Relaxed structures: CdZnS2

One point defect at a time was put into CdZnS2: S vacancy (next to 3 Cd and 1 Zn); Zn-on-S antisite (next to 3 Cd and 1 Zn); Cd interstitial. The perfect cell has 28 atoms. Its lattice was held, and the atoms relaxed.

A neutral S vacancy (next to 3 Cd and 1 Zn) in CdZnS2 (R3m), 28-atom cell, relaxed in PBEsol (Quantum ESPRESSO):
{"group": "R3", "cell": {"a": 10.421, "c": 19.547}, "sites": [["Cd", "3a", 0, 0, 0.718], ["Cd", "9b", 0.0341, 0.8567, 0.3794], ["Cd", "9b", 0.1477, 0.4201, 0.7127], ["S", "3a", 0, 0, 0.8484], ["S", "9b", 0.0507, 0.8139, 0.5115], ["S", "9b", 0.0616, 0.8054, 0.0021], ["S", "9b", 0.1419, 0.4276, 0.8446], ["S", "9b", 0.1486, 0.4146, 0.3363], ["Zn", "3a", 0, 0, 0.1901], ["Zn", "9b", 0.044, 0.8049, 0.883], ["Zn", "9b", 0.149, 0.4316, 0.2176]]}

A neutral Zn-on-S antisite (next to 3 Cd and 1 Zn) in CdZnS2 (R3m), 28-atom cell, relaxed in PBEsol (Quantum ESPRESSO):
{"group": "R3", "cell": {"a": 10.421, "c": 19.547}, "sites": [["Cd", "3a", 0, 0, 0.7177], ["Cd", "9b", 0.0372, 0.8399, 0.397], ["Cd", "9b", 0.1504, 0.4157, 0.7062], ["S", "3a", 0, 0, 0.8486], ["S", "9b", 0.0525, 0.8109, 0.5224], ["S", "9b", 0.069, 0.808, 0.0013], ["S", "9b", 0.1346, 0.42, 0.8349], ["S", "9b", 0.152, 0.4123, 0.3364], ["Zn", "3a", 0, 0, 0.1871], ["Zn", "3a", 0, 0, 0.3019], ["Zn", "9b", 0.0565, 0.8134, 0.8821], ["Zn", "9b", 0.1425, 0.4209, 0.218]]}

A neutral Cd interstitial in CdZnS2 (R3m), 28-atom cell, relaxed in PBEsol (Quantum ESPRESSO):
{"group": "R3", "cell": {"a": 10.421, "c": 19.547}, "sites": [["Cd", "3a", 0, 0, 0.0572], ["Cd", "3a", 0, 0, 0.5827], ["Cd", "9b", 0.0324, 0.8053, 0.2454], ["Cd", "9b", 0.1138, 0.3922, 0.5825], ["S", "3a", 0, 0, 0.1897], ["S", "3a", 0, 0, 0.7085], ["S", "9b", 0.0368, 0.8031, 0.3731], ["S", "9b", 0.0423, 0.8157, 0.8622], ["S", "9b", 0.1144, 0.3908, 0.7099], ["S", "9b", 0.1633, 0.4282, 0.1924], ["Zn", "3a", 0, 0, 0.9262], ["Zn", "9b", 0.0375, 0.8082, 0.7443], ["Zn", "9b", 0.1412, 0.4408, 0.0757]]}
